Relaxed structures: Pb6CdSnS8

One point defect at a time was put into Pb6CdSnS8: S vacancy (next to 5 Pb and 1 Sn); Pb vacancy (site 1 of 4); Sn interstitial. The perfect cell has 32 atoms. Its lattice was held, and the atoms relaxed.

A neutral S vacancy (next to 5 Pb and 1 Sn) in Pb6CdSnS8 (P2/m), 32-atom cell, relaxed in r2SCAN:
31
Lattice="0 8.3354 0 7.2374 -4.1677 -0.0116 -4.8032 0 -13.5687" pbc="T T T"
Pb -4.743 4.168 -13.519
S -2.142 4.168 -12.071
S 1.068 -2.152 -11.965
S -2.304 0 -11.962
S 1.068 2.152 -11.965
Pb 0.071 0 -10.265
Pb -0.018 4.168 -10.339
Pb -3.561 1.854 -10.131
Pb -3.561 6.482 -10.131
S -1.299 1.942 -8.458
S -1.299 6.393 -8.458
S 2.454 0 -8.396
Sn 4.67 4.168 -7.18
Pb 1.219 -2.007 -6.752
Pb 1.219 2.007 -6.752
Sn 4.771 0 -6.715
S 0.057 0 -5.153
S 3.648 -1.966 -5.091
S 3.648 1.966 -5.091
S -0.056 4.168 -5.02
Pb 5.987 -2.045 -3.356
Pb 5.987 2.045 -3.356
Pb 2.443 4.168 -3.36
Pb 2.439 0 -3.343
S 1.335 2.149 -1.582
S 4.769 4.168 -1.627
S 1.335 6.186 -1.582
S 4.773 0 -1.511
Pb 0.014 0 -0.035
Cd 3.633 2.144 -0.019
Cd 3.633 6.192 -0.019

A neutral S vacancy (next to 5 Pb and 1 Sn) in Pb6CdSnS8 (P2/m), 32-atom cell, relaxed in PBEsol:
31
Lattice="0 8.2219 0 7.1471 -4.111 -0.0074 -4.7508 0 -13.4021" pbc="T T T"
Cd -1.182 2.078 -13.387
Pb -4.716 4.111 -13.367
Cd -1.182 6.144 -13.387
S -2.285 0 -11.851
S -2.197 4.111 -11.855
S 1.098 -2.077 -11.779
S 1.098 2.077 -11.779
Pb 3.577 -2.147 -10.057
Pb -0.006 0 -10.095
Pb 3.577 2.147 -10.057
Pb 0.061 4.111 -10.054
S 2.439 0 -8.39
S -1.248 2.03 -8.339
S -1.248 6.192 -8.339
Pb 1.227 2.091 -6.758
Sn 4.725 4.111 -6.776
Pb 1.227 6.131 -6.758
Sn -2.374 4.111 -6.703
S 3.626 -2.038 -5.073
S -0.085 0 -5.12
S 3.626 2.038 -5.073
S -0.053 4.111 -5.026
Pb 5.937 -2.052 -3.301
Pb 2.409 0 -3.329
Pb 5.937 2.052 -3.301
Pb 2.411 4.111 -3.334
S 1.296 2.07 -1.61
S 1.296 6.151 -1.61
S 4.631 0 -1.488
S 4.66 4.111 -1.549
Pb 0.002 0 -0.011

A neutral Pb vacancy (site 1 of 4) in Pb6CdSnS8 (P2/m), 32-atom cell, relaxed in r2SCAN:
{"group": "C2/m", "cell": {"a": 14.475, "b": 8.335, "c": 14.394, "beta": 109.4}, "sites": [["Cd", "4e", 0.25, 0.25, 0], ["Pb", "2b", 0, 0.5, 0], ["Pb", "4f", 0.25, 0.25, 0.5], ["Pb", "4i", 0.2467, 0, 0.2404], ["Pb", "4i", 0.2474, 0.5, 0.2366], ["Pb", "8j", 0.0033, 0.2445, 0.7599], ["S", "4i", 0.1092, 0.5, 0.388], ["S", "4i", 0.1195, 0, 0.3725], ["S", "4i", 0.1375, 0.5, 0.8878], ["S", "4i", 0.1387, 0, 0.8798], ["S", "8j", 0.1081, 0.2755, 0.6109], ["S", "8j", 0.1371, 0.2598, 0.1228], ["Sn", "2c", 0, 0, 0.5], ["Sn", "2d", 0, 0.5, 0.5]]}

A neutral Pb vacancy (site 1 of 4) in Pb6CdSnS8 (P2/m), 32-atom cell, relaxed in PBEsol:
{"group": "C2/m", "cell": {"a": 14.294, "b": 8.222, "c": 14.219, "beta": 109.46}, "sites": [["Cd", "4e", 0.25, 0.25, 0], ["Pb", "2b", 0, 0.5, 0], ["Pb", "4f", 0.25, 0.25, 0.5], ["Pb", "4i", 0.2471, 0, 0.2425], ["Pb", "4i", 0.248, 0.5, 0.2398], ["Pb", "8j", 0.0037, 0.2449, 0.7613], ["S", "4i", 0.1102, 0.5, 0.3848], ["S", "4i", 0.1198, 0, 0.3727], ["S", "4i", 0.1372, 0.5, 0.8877], ["S", "4i", 0.1409, 0, 0.8823], ["S", "8j", 0.1105, 0.2706, 0.6129], ["S", "8j", 0.1356, 0.2583, 0.123], ["Sn", "2c", 0, 0, 0.5], ["Sn", "2d", 0, 0.5, 0.5]]}

A neutral Sn interstitial in Pb6CdSnS8 (P2/m), 32-atom cell, relaxed in r2SCAN:
33
Lattice="0 8.3354 0 7.2374 -4.1677 -0.0116 -4.8032 0 -13.5687" pbc="T T T"
Pb -4.801 4.042 -13.566
Cd -0.63 2.947 -12.979
S 1.174 -2.216 -11.894
S -2.398 -0.213 -11.859
S 1.378 1.972 -11.734
S -2.456 4.217 -11.747
Pb 0.037 -0.093 -10.167
Pb -3.583 2.001 -10.199
Pb -3.556 6.209 -10.081
Pb 0.058 4.138 -9.942
S 2.46 -0.143 -8.465
S -1.234 1.963 -8.433
S 2.464 4.092 -8.407
S -1.194 6.152 -8.371
Pb 1.217 1.957 -6.789
Sn -2.399 4.041 -6.784
Sn 4.834 4.039 -6.794
Pb 1.218 6.126 -6.789
S 3.627 -2.238 -5.206
S -0.038 -0.18 -5.166
S 3.668 1.95 -5.15
S -0.023 4.056 -5.122
Pb 2.374 -0.226 -3.635
Pb 5.989 -2.291 -3.499
Pb 6.018 1.914 -3.38
Pb 2.402 4.007 -3.413
S 4.881 -0.309 -1.82
S 1.054 1.943 -1.847
S 4.841 4.123 -1.735
S 1.26 6.131 -1.693
Cd 3.067 0.988 -0.602
Sn 3.619 6.132 -0.007
Pb 0.002 8.208 -0.003

A neutral Sn interstitial in Pb6CdSnS8 (P2/m), 32-atom cell, relaxed in PBEsol:
33
Lattice="0 8.2219 0 7.1471 -4.111 -0.0074 -4.7508 0 -13.4021" pbc="T T T"
Sn -1.179 6.042 -13.404
Cd -0.615 2.916 -12.809
S 1.147 -2.193 -11.739
S -2.359 -0.177 -11.71
S 1.347 1.929 -11.59
S -2.434 4.153 -11.616
Pb -3.554 1.965 -10.078
Pb 0.029 -0.103 -10.021
Pb -3.514 6.13 -9.944
Pb 0.047 4.064 -9.828
S 2.435 -0.128 -8.354
S -1.23 1.93 -8.323
S 2.44 4.034 -8.305
S -1.194 6.067 -8.266
Pb 1.198 1.931 -6.705
Sn -2.375 3.986 -6.701
Pb 1.198 6.042 -6.705
Sn -2.375 8.097 -6.701
S 3.591 -2.205 -5.144
S -0.043 -0.171 -5.105
S 3.626 1.931 -5.087
S -0.038 3.989 -5.056
Pb 2.35 -0.202 -3.582
Pb 5.91 -2.268 -3.465
Pb 2.368 3.965 -3.389
Pb 5.95 1.896 -3.331
S 4.83 -0.29 -1.794
S 1.05 1.932 -1.82
S 4.755 4.037 -1.7
S 1.249 6.054 -1.671
Cd 3.012 0.947 -0.599
Pb 0 3.986 0
Pb 0 8.097 0
